Relaxed structures: CrSi2

Films of CrSi2 with (0001) faces were cut to different thicknesses. Each has the bulk's composition, and bare surfaces. The in-plane lattice was held at the bulk's, and all atoms relaxed.

The (0001) surface of CrSi2 (P6222), 4.2 Å film, relaxed in r2SCAN (VASP) (doubtful):
6
Lattice="4.3663 0 0 -2.1832 3.7813 0 0 0 15.1055" pbc="T T F"
Si 0.024 1.275 6.451
Si 2.159 2.507 6.451
Cr 2.183 0 6.596
Cr 1.092 1.891 8.51
Si 3.25 0.616 8.655
Si -1.067 3.165 8.655

The (0001) surface of CrSi2 (P6222), 4.2 Å film, relaxed in PBEsol (VASP) (doubtful):
6
Lattice="4.3668 0 0 -2.1834 3.7818 0 0 0 15.1055" pbc="T T F"
Si 0.02 1.272 6.444
Si 2.163 2.509 6.444
Cr 2.183 0 6.608
Cr 1.092 1.891 8.498
Si 3.255 0.618 8.662
Si -1.071 3.163 8.662
